Computed properties of TiAl2NbCo8 (P3m1)

This crystal was modelled from TiTa2NbCo8 (P3m1; itself made from NbCo2 by substitution) by replacing Ta by Al.

The geometry is from PBEsol (420 eV cutoff) under symmetry constraints. Values from the machine-learned potential SevenNet-l3i5 follow a separate relaxation.

Computing times, on virtual CPUs of a shared Intel Xeon (Granite Rapids) server
Method | k-points | One run
PBEsol | 7×7×4 | 64 s on 8 CPUs
r2SCAN | 7×7×4 | 5.7 min on 1 CPU
SevenNet-l3i5 | n/a | under 1 s on 1 CPU
One run is the wall time to compute the 12-atom cell from scratch, at fixed geometry with those k-points, plus any analysis of its bands, orbitals and charges, which differs between methods.

The density of states is a broadened average over interpolated bands, and can be 20% or more from the value at the Fermi level itself. In a related crystal, the spin moment per atom still moved on a denser k-mesh. The spins were started parallel, and another order may lie lower.

The crystal is trigonal (P3m1). Its primitive cell in extended XYZ format, in Å:
12
Lattice="4.6269 0 0 -2.3134 -4.007 0 0 0 -7.5796" pbc="T T T"
Ti 2.313 -1.336 -4.31
Co 0 0 -3.752
Co 0 0 -7.537
Co 1.137 -3.328 -5.669
Co 0 -1.359 -5.669
Co -1.137 -3.328 -5.669
Co 1.177 -0.679 -1.891
Co 2.313 -2.648 -1.891
Co 3.45 -0.679 -1.891
Nb 0 -2.671 -0.554
Al 0 -2.671 -3.355
Al 2.313 -1.336 -7.079

Formation energy (eV/atom): PBEsol gives −0.316, SevenNet-l3i5 gives −0.345
Spin moment per atom (μB): PBEsol gives 0.38
Volume per atom (Å³): PBEsol gives 11.71, SevenNet-l3i5 gives 12.13
Bulk modulus (GPa): SevenNet-l3i5 gives 186
Density of states within 0.4 eV of E_F (states/eV per atom): PBEsol gives 1.18

It has no band gap in PBEsol, and the states at the Fermi level are mainly Co d.

At 0 K, SevenNet-l3i5 finds no imaginary vibration in a supercell of 48 atoms.